Crystal record: CeLaAl2Si2 (Imm2)

The starting structure is that of CeAlSi (I4_1md), with 1/2 of the Ce replaced by La in one ordered arrangement.

Structure relaxed by PBE in the program GPAW. Relaxed separately: the machine-learned potential PET-OMat-S.

Computing times, on virtual CPUs of a shared server
Method | k-points | One run
PBE (GPAW) | 10×10×10 | 12 min on 8 CPUs
PET-OMat-S | n/a | under 1 s on 1 CPU
One run is the wall time to compute the 6-atom cell from scratch, at fixed geometry with those k-points, plus any analysis of its bands, orbitals and charges, which differs between methods.

The density of states is a broadened average over interpolated bands, and can be 20% or more from the value at the Fermi level itself. The spins were started parallel, and another order may lie lower.

Property | PBE | PET-OMat-S
Formation energy (eV/atom) | −0.630 | −0.618
Spin moment per atom (μB) | 0.15 | n/a
Volume per atom (Å³) | 22.30 | 22.20
Bulk modulus (GPa) | n/a | 76
Density of states at E_F (states/eV per atom) | 1.43 | n/a

It has no band gap in PBE, and the states at the Fermi level are mainly Ce f. In VASP, PBE gives a density of states at E_F of 1.20 states/eV per atom.

At 0 K, PET-OMat-S finds no imaginary vibration in a supercell of 24 atoms.

{"space_group": "Imm2 (No. 44)", "abc_angstrom": [4.272, 4.274, 14.653], "angles": [90, 90, 90], "sites": [["Al", "2b", 0, 0.5, 0.0853], ["Al", "2a", 0, 0, 0.3332], ["Si", "2b", 0, 0.5, 0.2499], ["Si", "2a", 0, 0, 0.5021], ["La", "2a", 0, 0, 0.9179], ["Ce", "2b", 0.5, 0, 0.1675]]}